Magnetic moments of La4Co2Sn5 (C2/m)

The starting structure is Materials Project mp-1206347.

VASP relaxed the atoms and the lattice in PBE, with PBE PAW potentials (Co, Sn_d, La), a 520 eV cutoff, Gaussian smearing of 0.1 eV and 6×6×2 k-points along the computed cell's own vectors. The spins are collinear and spin–orbit coupling is left out, so no moment has an orbital part. An atom's moment is the part within a sphere round it, so the atoms' moments needn't add up to the cell's. In a test, such moments on V to Ni lay typically 0.2 to 0.4 μB from measured ordered moments. In a test, a search of spin orders like the one below ended with antiparallel spins for three in four known antiferromagnets, and with parallel ones for seven in eight ferromagnets.

Computing times, on virtual CPUs of a shared Intel Xeon server
Method | k-points | Work | Runs | Total CPU time
PBE (VASP) | 6×6×2 | 1 cell of 22 atoms, relaxed | 7 | 35 h
A total includes any relaxation, mostly from another method's geometry, and further runs for band edges, spin states, other properties or references, whose cells and meshes can differ.

The PBE formation energy is against the pure elements, each relaxed by the same method, and has no fitted corrections. In a test on known compounds, such values lay typically 0.05 eV per atom from measured enthalpies, and over 0.18 in one case of ten. It doesn't show whether the crystal is stable against other compounds.

Property | Method and value
Net spin moment of the 22-atom cell | PBE gives 0.00 μB
Formation energy | PBE gives −0.620 eV/atom
Volume | PBE gives 26.28 Å³ per atom

In PBE the state given has antiparallel spins that cancel, and no gap or one of under 0.1 eV. Its spins started with sizes of 2.5 μB on Co. The cell was doubled to hold this order. The crystal was first relaxed from a start with parallel spins, and two other patterns of signs were then tried at that geometry. The lower lay 1 meV per atom of Co below the first state, so it was relaxed in its turn and is the one given. The first had parallel spins, with a net moment of 2.16 μB for this cell. So small a difference leaves the true order open. The relaxation kept the symmetry of the atoms and their starting spins. Any distortions of under 0.02 Å were then averaged out.

The crystal is monoclinic (C2/m). Its 22-atom cell in POSCAR format:
La4Co2Sn5
1.0
0 -4.6199 0
-7.164 -2.31 -0.004
-0.5428 0 -17.4706
Co Sn La
4 10 8
Direct
0.6565 0.687 0.4294
0.8435 0.313 0.0706
0.1565 0.687 0.9294
0.3435 0.313 0.5706
0.8344 0.3311 0.4889
0.6656 0.6689 0.0111
0.6518 0.6964 0.2785
0.8482 0.3036 0.2215
0 0 0
0.3344 0.3311 0.9889
0.1656 0.6689 0.5111
0.1518 0.6964 0.7785
0.3482 0.3036 0.7215
0.5 0 0.5
0.2017 0.5965 0.1395
0.2983 0.4035 0.3605
0.0265 0.9471 0.359
0.4735 0.0529 0.141
0.7017 0.5965 0.6395
0.7983 0.4035 0.8605
0.5265 0.9471 0.859
0.9735 0.0529 0.641

Spin moments in μB, in the same order of atoms:
PBE: 0.53 −0.53 −0.53 0.53 −0.02 0.02 0.00 0.00 −0.02 0.02 −0.02 0.00 0.00 0.02 0.00 0.00 0.00 0.00 0.00 0.00 0.00 0.00